Computed properties of CaNa2I4 (C2/m)

This crystal was derived from CaTl2I4 (C2/m) by replacing Tl by Na.

Method
Structure relaxed by PBEsol in the program VASP. Also run on that structure: G0W0@r2SCAN (VASP). Relaxed separately: the machine-learned potential PET-MAD-S 1.6.

Computing times, on virtual CPUs of a shared Intel Xeon server
Method | k-points | One run
PBEsol (VASP) | 6×6×3 | 2.8 min on 1 CPU
r2SCAN (VASP) | 6×6×3 | 3.4 min on 2 CPUs
HSEsol (VASP) | 4×4×2 | 5.7 min on 8 CPUs
HSE06 (VASP) | 4×4×2 | 4.5 min on 8 CPUs
G0W0@r2SCAN (VASP) | 4×4×2 | 14 min on 16 CPUs
evGW0@r2SCAN (VASP) | 2×2×1 | 5.9 min on 2 CPUs
PET-MAD-S 1.6 | n/a | under 1 s on 1 CPU
One run is the wall time to compute the 7-atom cell from scratch, at fixed geometry with those k-points, plus any analysis of its bands, orbitals and charges, which differs between methods. Semilocal runs correct the energies, forces and stresses of HSEsol (VASP) and HSE06 (VASP) for a coarse k-mesh, and a single run's time leaves them out.

A machine-learned potential finds that this structure, once disturbed, distorts and gains at least 29 meV per atom. The G0W0@r2SCAN gap is rough, as its basis and k-mesh aren't fully converged. Spin-orbit coupling is left out of the properties listed below, though the crystal holds I. The formation energy's elemental references include the I2 molecule.

Structure
data_CaNa2I4
_symmetry_space_group_name_H-M 'C2/m'
_symmetry_Int_Tables_number 12
_cell_length_a 14.932
_cell_length_b 4.338
_cell_length_c 9.521
_cell_angle_alpha 90
_cell_angle_beta 124.76
_cell_angle_gamma 90
loop_
_atom_site_label
_atom_site_fract_x
_atom_site_fract_y
_atom_site_fract_z
Ca1 0 0 0
I1 0.0579 0 0.3642
I2 0.6759 0 0.0971
Na1 0.3762 0 0.2949

Ca has 6 I at 3.06 to 3.11 Å.

Stability
At 0 K, PBEsol finds it unstable against strain.

Properties
Property | PBEsol | G0W0@r2SCAN | PET-MAD-S 1.6
Band gap (eV) | 3.26 | 5.95 | n/a
Formation energy (eV/atom) | −1.538 | n/a | −1.725
Volume per atom (Å³) | 36.20 | n/a | 37.88
Highest TO phonon at Γ (cm⁻¹) | 196 | n/a | 193

In PBEsol the gap is nearly direct; the valence edge is mainly I p; the conduction edge is mainly Ca d. The self-consistent evGW0@r2SCAN in the program VASP gives a band gap of 6.14 eV.